Crystal record: K2Na3Br5 (I4/mmm)

This crystal was modelled from K2Na3Cl5 (I4/mmm; itself made from NaCl by substitution) by replacing Cl by Br.

Method
We optimised the atoms and lattice with plane-wave PBEsol, keeping the symmetry. We then ran the hybrid HSE06 on the result. For comparison we relaxed it with the machine-learned potential PET-MAD-S 1.6 and r2SCAN.

Computing times, on virtual CPUs of a shared Intel Xeon (Granite Rapids) server
Method | k-points | One run
PBEsol | 6×6×6 | 1.7 min on 1 CPU
r2SCAN | 6×6×6 | 71 s on 1 CPU
HSE06 | 4×4×4 | 6.6 min on 2 CPUs
PET-MAD-S 1.6 | n/a | under 1 s on 1 CPU
One run is the wall time to compute the 10-atom cell from scratch, at fixed geometry with those k-points, plus any analysis of its bands, orbitals and charges, which differs between methods.

The formation energy's elemental references include the Br2 molecule.

Structure
The crystal is tetragonal (I4/mmm). Its primitive cell in extended XYZ format, in Å:
10
Lattice="0 -4.4212 0 -4.4212 0 0 2.2106 -2.2106 -15.3448" pbc="T T T"
Na 0 0 0
Na -2.211 -2.211 -2.914
Na 0 -4.421 -12.431
Br 0 -4.421 -2.886
Br -2.211 -2.211 -5.949
Br 0 -4.421 -9.396
Br -2.211 -2.211 -12.459
Br -2.211 -2.211 0
K 0 -4.421 -6.068
K -2.211 -2.211 -9.277

K has 6 Br at 3.13 to 3.33 Å; Na has 6 Br at 2.89 to 3.13 Å.

Stability
At 0 K, PBEsol finds no imaginary vibration at the zone centre.

Properties
Band gap (eV): PBEsol gives 3.99, HSE06 gives 5.33, r2SCAN gives 4.80
Formation energy (eV/atom): PBEsol gives −1.723, PET-MAD-S 1.6 gives −1.953
Volume per atom (Å³): PBEsol gives 29.99, PET-MAD-S 1.6 gives 30.44, r2SCAN gives 30.59
Mean static permittivity: PBEsol gives 8.4, r2SCAN gives 8.1
Bulk modulus (GPa): PBEsol gives 18, PET-MAD-S 1.6 gives 19
Harmonic-mean electron mass (m_e): PBEsol gives 0.342

In PBEsol the gap is direct; the valence edge is mainly Br p; the conduction edge is mainly Na s, Br s and K s.